Relaxed structures: Ni2SiO4

In Ni2SiO4, one Ni atom in 8 was replaced by Mn, Se or Te. All runs used one cell of 28 atoms, in which the atoms and the lattice relaxed.

Mn substituting for Ni in Ni2SiO4 (Fd-3m), 1 in 8, spin-polarized, relaxed in HSE06:
{"group": "P2/m", "cell": {"a": 5.702, "b": 5.733, "c": 8.083, "beta": 90.48}, "sites": [["Mn", "1d", 0.5, 0, 0], ["Ni", "1a", 0, 0, 0], ["Ni", "1f", 0, 0.5, 0.5], ["Ni", "1h", 0.5, 0.5, 0.5], ["Ni", "4o", 0.25, 0.2506, 0.7493], ["O", "2m", 0.0127, 0, 0.2571], ["O", "2m", 0.4877, 0, 0.2648], ["O", "2n", 0.0106, 0.5, 0.2463], ["O", "2n", 0.4853, 0.5, 0.2434], ["O", "4o", 0.2423, 0.2674, 0.0065], ["O", "4o", 0.2486, 0.2381, 0.4949], ["Si", "2m", 0.2493, 0, 0.3786], ["Si", "2n", 0.2445, 0.5, 0.1262]]}

Mn substituting for Ni in Ni2SiO4 (Fd-3m), 1 in 8, spin-polarized, relaxed in PBEsol:
{"group": "P2/m", "cell": {"a": 5.67, "b": 5.704, "c": 8.07, "beta": 90.67}, "sites": [["Mn", "1d", 0.5, 0, 0], ["Ni", "1a", 0, 0, 0], ["Ni", "1f", 0, 0.5, 0.5], ["Ni", "1h", 0.5, 0.5, 0.5], ["Ni", "4o", 0.2512, 0.2496, 0.7496], ["O", "2m", 0.0098, 0, 0.2556], ["O", "2m", 0.4879, 0, 0.2644], ["O", "2n", 0.0083, 0.5, 0.2466], ["O", "2n", 0.488, 0.5, 0.2453], ["O", "4o", 0.2455, 0.2644, 0.0064], ["O", "4o", 0.2478, 0.2404, 0.4964], ["Si", "2m", 0.2483, 0, 0.3793], ["Si", "2n", 0.2452, 0.5, 0.1271]]}

Mn substituting for Ni in Ni2SiO4 (Fd-3m), 1 in 8, spin-polarized, relaxed in r2SCAN:
{"group": "P2/m", "cell": {"a": 5.696, "b": 5.732, "c": 8.077, "beta": 90.57}, "sites": [["Mn", "1d", 0.5, 0, 0], ["Ni", "1a", 0, 0, 0], ["Ni", "1f", 0, 0.5, 0.5], ["Ni", "1h", 0.5, 0.5, 0.5], ["Ni", "4o", 0.2505, 0.2505, 0.7496], ["O", "2m", 0.0119, 0, 0.257], ["O", "2m", 0.4876, 0, 0.265], ["O", "2n", 0.0099, 0.5, 0.2466], ["O", "2n", 0.4856, 0.5, 0.2438], ["O", "4o", 0.2421, 0.2672, 0.0066], ["O", "4o", 0.2485, 0.2385, 0.4952], ["Si", "2m", 0.2492, 0, 0.3788], ["Si", "2n", 0.2441, 0.5, 0.1263]]}

Mn substituting for Ni in Ni2SiO4 (Fd-3m), 1 in 8, spin-polarized, relaxed in r2SCAN+rVV10:
{"group": "P2/m", "cell": {"a": 5.681, "b": 5.718, "c": 8.058, "beta": 90.59}, "sites": [["Mn", "1d", 0.5, 0, 0], ["Ni", "1a", 0, 0, 0], ["Ni", "1f", 0, 0.5, 0.5], ["Ni", "1h", 0.5, 0.5, 0.5], ["Ni", "4o", 0.2506, 0.2504, 0.7497], ["O", "2m", 0.0115, 0, 0.2568], ["O", "2m", 0.4879, 0, 0.2649], ["O", "2n", 0.0096, 0.5, 0.2468], ["O", "2n", 0.486, 0.5, 0.2439], ["O", "4o", 0.242, 0.267, 0.0064], ["O", "4o", 0.2485, 0.2388, 0.4954], ["Si", "2m", 0.2491, 0, 0.3789], ["Si", "2n", 0.2441, 0.5, 0.1263]]}

Se substituting for Ni in Ni2SiO4 (Fd-3m), 1 in 8, spin-polarized, relaxed in HSE06:
{"group": "P2/m", "cell": {"a": 5.64, "b": 5.627, "c": 8.765, "beta": 93.51}, "sites": [["Ni", "1a", 0, 0, 0], ["Ni", "1f", 0, 0.5, 0.5], ["Ni", "1h", 0.5, 0.5, 0.5], ["Ni", "4o", 0.2627, 0.2402, 0.731], ["O", "2m", 0.0026, 0, 0.2656], ["O", "2m", 0.482, 0, 0.3038], ["O", "2n", 0.001, 0.5, 0.7543], ["O", "2n", 0.4878, 0.5, 0.2588], ["O", "4o", 0.2395, 0.2435, 0.4966], ["O", "4o", 0.2466, 0.2616, 0.0365], ["Se", "1d", 0.5, 0, 0], ["Si", "2m", 0.2399, 0, 0.3893], ["Si", "2n", 0.2399, 0.5, 0.1478]]}

Se substituting for Ni in Ni2SiO4 (Fd-3m), 1 in 8, spin-polarized, relaxed in PBEsol:
{"group": "P2/m", "cell": {"a": 5.646, "b": 5.625, "c": 8.597, "beta": 93.72}, "sites": [["Ni", "1a", 0, 0, 0], ["Ni", "1f", 0, 0.5, 0.5], ["Ni", "1h", 0.5, 0.5, 0.5], ["Ni", "4o", 0.2639, 0.2396, 0.7356], ["O", "2m", 0.001, 0, 0.2611], ["O", "2m", 0.4837, 0, 0.302], ["O", "2n", 0.0032, 0.5, 0.7529], ["O", "2n", 0.4899, 0.5, 0.259], ["O", "4o", 0.2393, 0.246, 0.4979], ["O", "4o", 0.2433, 0.2621, 0.0318], ["Se", "1d", 0.5, 0, 0], ["Si", "2m", 0.2392, 0, 0.3889], ["Si", "2n", 0.2382, 0.5, 0.147]]}

Se substituting for Ni in Ni2SiO4 (Fd-3m), 1 in 8, spin-polarized, relaxed in r2SCAN:
{"group": "P2/m", "cell": {"a": 5.655, "b": 5.64, "c": 8.657, "beta": 93.58}, "sites": [["Ni", "1a", 0, 0, 0], ["Ni", "1f", 0, 0.5, 0.5], ["Ni", "1h", 0.5, 0.5, 0.5], ["Ni", "4o", 0.2629, 0.2402, 0.7344], ["O", "2m", 0.0034, 0, 0.2629], ["O", "2m", 0.4828, 0, 0.3042], ["O", "2n", 0.0007, 0.5, 0.7543], ["O", "2n", 0.4877, 0.5, 0.2577], ["O", "4o", 0.239, 0.244, 0.4973], ["O", "4o", 0.244, 0.2635, 0.0322], ["Se", "1d", 0.5, 0, 0], ["Si", "2m", 0.2399, 0, 0.3894], ["Si", "2n", 0.2392, 0.5, 0.1463]]}

Se substituting for Ni in Ni2SiO4 (Fd-3m), 1 in 8, spin-polarized, relaxed in r2SCAN+rVV10:
{"group": "P2/m", "cell": {"a": 5.652, "b": 5.636, "c": 8.569, "beta": 93.58}, "sites": [["Ni", "1a", 0, 0, 0], ["Ni", "1f", 0, 0.5, 0.5], ["Ni", "1h", 0.5, 0.5, 0.5], ["Ni", "4o", 0.2624, 0.2406, 0.7369], ["O", "2m", 0.0043, 0, 0.2608], ["O", "2m", 0.4837, 0, 0.3043], ["O", "2n", 0.0001, 0.5, 0.7549], ["O", "2n", 0.4881, 0.5, 0.2566], ["O", "4o", 0.2386, 0.2444, 0.4979], ["O", "4o", 0.2439, 0.2642, 0.0287], ["Se", "1d", 0.5, 0, 0], ["Si", "2m", 0.2401, 0, 0.3895], ["Si", "2n", 0.2394, 0.5, 0.1447]]}

Te substituting for Ni in Ni2SiO4 (Fd-3m), 1 in 8, spin-polarized, relaxed in HSE06:
{"group": "P2/m", "cell": {"a": 5.629, "b": 5.63, "c": 9.269, "beta": 93.84}, "sites": [["Ni", "1a", 0, 0, 0], ["Ni", "1f", 0, 0.5, 0.5], ["Ni", "1h", 0.5, 0.5, 0.5], ["Ni", "4o", 0.2676, 0.2387, 0.7163], ["O", "2m", 0.0052, 0, 0.7153], ["O", "2m", 0.4748, 0, 0.3065], ["O", "2n", 0.0117, 0.5, 0.7423], ["O", "2n", 0.4814, 0.5, 0.2684], ["O", "4o", 0.2347, 0.2619, 0.0611], ["O", "4o", 0.2431, 0.2439, 0.4958], ["Si", "2m", 0.2377, 0, 0.3939], ["Si", "2n", 0.2291, 0.5, 0.1645], ["Te", "1d", 0.5, 0, 0]]}

Te substituting for Ni in Ni2SiO4 (Fd-3m), 1 in 8, spin-polarized, relaxed in PBEsol:
{"group": "P2/m", "cell": {"a": 5.596, "b": 5.645, "c": 9.123, "beta": 92.77}, "sites": [["Ni", "1a", 0, 0, 0], ["Ni", "1f", 0, 0.5, 0.5], ["Ni", "1h", 0.5, 0.5, 0.5], ["Ni", "4o", 0.2621, 0.2391, 0.7201], ["O", "2m", 0.0047, 0, 0.7107], ["O", "2m", 0.4801, 0, 0.3011], ["O", "2n", 0.0113, 0.5, 0.7378], ["O", "2n", 0.4874, 0.5, 0.2671], ["O", "4o", 0.2332, 0.2619, 0.0595], ["O", "4o", 0.2466, 0.2468, 0.4979], ["Si", "2m", 0.2404, 0, 0.3953], ["Si", "2n", 0.2322, 0.5, 0.1641], ["Te", "1d", 0.5, 0, 0]]}

Te substituting for Ni in Ni2SiO4 (Fd-3m), 1 in 8, spin-polarized, relaxed in r2SCAN:
{"group": "P2/m", "cell": {"a": 5.643, "b": 5.64, "c": 9.136, "beta": 94.07}, "sites": [["Ni", "1a", 0, 0, 0], ["Ni", "1f", 0, 0.5, 0.5], ["Ni", "1h", 0.5, 0.5, 0.5], ["Ni", "4o", 0.2683, 0.2384, 0.7197], ["O", "2m", 0.0053, 0, 0.7193], ["O", "2m", 0.4747, 0, 0.3058], ["O", "2n", 0.0125, 0.5, 0.7429], ["O", "2n", 0.4812, 0.5, 0.268], ["O", "4o", 0.233, 0.2629, 0.058], ["O", "4o", 0.2424, 0.244, 0.4962], ["Si", "2m", 0.237, 0, 0.3931], ["Si", "2n", 0.2279, 0.5, 0.163], ["Te", "1d", 0.5, 0, 0]]}

Te substituting for Ni in Ni2SiO4 (Fd-3m), 1 in 8, spin-polarized, relaxed in r2SCAN+rVV10:
{"group": "P2/m", "cell": {"a": 5.653, "b": 5.639, "c": 8.969, "beta": 94.47}, "sites": [["Ni", "1a", 0, 0, 0], ["Ni", "1f", 0, 0.5, 0.5], ["Ni", "1h", 0.5, 0.5, 0.5], ["Ni", "4o", 0.2693, 0.2382, 0.7239], ["O", "2m", 0.0052, 0, 0.7262], ["O", "2m", 0.4741, 0, 0.3051], ["O", "2n", 0.0131, 0.5, 0.745], ["O", "2n", 0.4812, 0.5, 0.2669], ["O", "4o", 0.2328, 0.264, 0.053], ["O", "4o", 0.2408, 0.2439, 0.4963], ["Si", "2m", 0.2359, 0, 0.3917], ["Si", "2n", 0.2269, 0.5, 0.1604], ["Te", "1d", 0.5, 0, 0]]}
